Relaxed structures: IrMn

In IrMn, every Ir atom was replaced by Co or Ru. Each began in the structure of IrMn, and the atoms and the lattice relaxed within its symmetry.

IrMn (P4/mmm), spin-polarized, relaxed in rMS-RPBEl (VASP):
{"group": "P4/mmm", "cell": {"a": 2.707, "c": 3.566}, "sites": [["Ir", "1d", 0.5, 0.5, 0.5], ["Mn", "1a", 0, 0, 0]]}

IrMn (P4/mmm), spin-polarized, relaxed in HSE06 (our DFT code):
{"group": "P4/mmm", "cell": {"a": 2.792, "c": 3.712}, "sites": [["Ir", "1d", 0.5, 0.5, 0.5], ["Mn", "1a", 0, 0, 0]]}

CoMn (P4/mmm), spin-polarized, relaxed in PBEsol (our DFT code):
{"group": "P4/mmm", "cell": {"a": 2.431, "c": 3.467}, "sites": [["Co", "1d", 0.5, 0.5, 0.5], ["Mn", "1a", 0, 0, 0]]}

CoMn (P4/mmm), spin-polarized, relaxed in LDA (VASP):
{"group": "P4/mmm", "cell": {"a": 2.389, "c": 3.447}, "sites": [["Co", "1d", 0.5, 0.5, 0.5], ["Mn", "1a", 0, 0, 0]]}

CoMn (P4/mmm), spin-polarized, relaxed in rMS-RPBEl (VASP):
{"group": "P4/mmm", "cell": {"a": 2.492, "c": 3.461}, "sites": [["Co", "1d", 0.5, 0.5, 0.5], ["Mn", "1a", 0, 0, 0]]}

CoMn (P4/mmm), spin-polarized, relaxed in HSE06 (our DFT code) (doubtful):
{"group": "P4/mmm", "cell": {"a": 2.714, "c": 3.827}, "sites": [["Co", "1d", 0.5, 0.5, 0.5], ["Mn", "1a", 0, 0, 0]]}

RuMn (P4/mmm), spin-polarized, relaxed in PBEsol (our DFT code):
{"group": "P4/mmm", "cell": {"a": 2.609, "c": 3.592}, "sites": [["Mn", "1a", 0, 0, 0], ["Ru", "1d", 0.5, 0.5, 0.5]]}

RuMn (P4/mmm), spin-polarized, relaxed in LDA (VASP):
{"group": "P4/mmm", "cell": {"a": 2.575, "c": 3.569}, "sites": [["Mn", "1a", 0, 0, 0], ["Ru", "1d", 0.5, 0.5, 0.5]]}

RuMn (P4/mmm), spin-polarized, relaxed in rMS-RPBEl (VASP):
{"group": "P4/mmm", "cell": {"a": 2.67, "c": 3.576}, "sites": [["Mn", "1a", 0, 0, 0], ["Ru", "1d", 0.5, 0.5, 0.5]]}

RuMn (P4/mmm), spin-polarized, relaxed in HSE06 (our DFT code) (doubtful):
{"group": "P4/mmm", "cell": {"a": 2.707, "c": 4.073}, "sites": [["Mn", "1a", 0, 0, 0], ["Ru", "1d", 0.5, 0.5, 0.5]]}

CoMn (P4/mmm), held on the lattice of IrMn, spin-polarized, relaxed in PBEsol (our DFT code):
{"group": "P4/mmm", "cell": {"a": 2.659, "c": 3.576}, "sites": [["Co", "1d", 0.5, 0.5, 0.5], ["Mn", "1a", 0, 0, 0]]}

CoMn (P4/mmm), held on the lattice of IrMn, spin-polarized, relaxed in LDA (VASP) (doubtful):
{"group": "P4/mmm", "cell": {"a": 2.629, "c": 3.558}, "sites": [["Co", "1d", 0.5, 0.5, 0.5], ["Mn", "1a", 0, 0, 0]]}

CoMn (P4/mmm), held on the lattice of IrMn, spin-polarized, relaxed in r2SCAN (our DFT code) (doubtful):
{"group": "P4/mmm", "cell": {"a": 2.762, "c": 3.585}, "sites": [["Co", "1d", 0.5, 0.5, 0.5], ["Mn", "1a", 0, 0, 0]]}

CoMn (P4/mmm), held on the lattice of IrMn, spin-polarized, relaxed in rMS-RPBEl (VASP) (doubtful):
{"group": "P4/mmm", "cell": {"a": 2.707, "c": 3.566}, "sites": [["Co", "1d", 0.5, 0.5, 0.5], ["Mn", "1a", 0, 0, 0]]}

CoMn (P4/mmm), held on the lattice of IrMn, spin-polarized, relaxed in HSE06 (our DFT code) (doubtful):
{"group": "P4/mmm", "cell": {"a": 2.791, "c": 3.714}, "sites": [["Co", "1d", 0.5, 0.5, 0.5], ["Mn", "1a", 0, 0, 0]]}
